Relaxed structures: GaAl2N3

In GaAl2N3, every Ga atom was replaced by Sc or In. Each began in the structure of GaAl2N3, and the atoms and the lattice relaxed within its symmetry.

GaAl2N3 (I-4m2), relaxed in PBEsol (VASP):
{"group": "I-4m2", "cell": {"a": 3.127, "c": 13.214}, "sites": [["Al", "4e", 0, 0, 0.3317], ["Ga", "2a", 0, 0, 0], ["N", "2d", 0, 0.5, 0.75], ["N", "4f", 0, 0.5, 0.0875]]}

ScAl2N3 (I-4m2), held on the lattice of GaAl2N3, relaxed in PBEsol (VASP):
{"group": "I-4m2", "cell": {"a": 3.127, "c": 13.214}, "sites": [["Al", "4e", 0, 0, 0.3268], ["N", "2d", 0, 0.5, 0.75], ["N", "4f", 0, 0.5, 0.0961], ["Sc", "2a", 0, 0, 0]]}

ScAl2N3 (I-4m2), held on the lattice of GaAl2N3, relaxed in r2SCAN (VASP):
{"group": "I-4m2", "cell": {"a": 3.125, "c": 13.207}, "sites": [["Al", "4e", 0, 0, 0.3263], ["N", "2d", 0, 0.5, 0.75], ["N", "4f", 0, 0.5, 0.0971], ["Sc", "2a", 0, 0, 0]]}
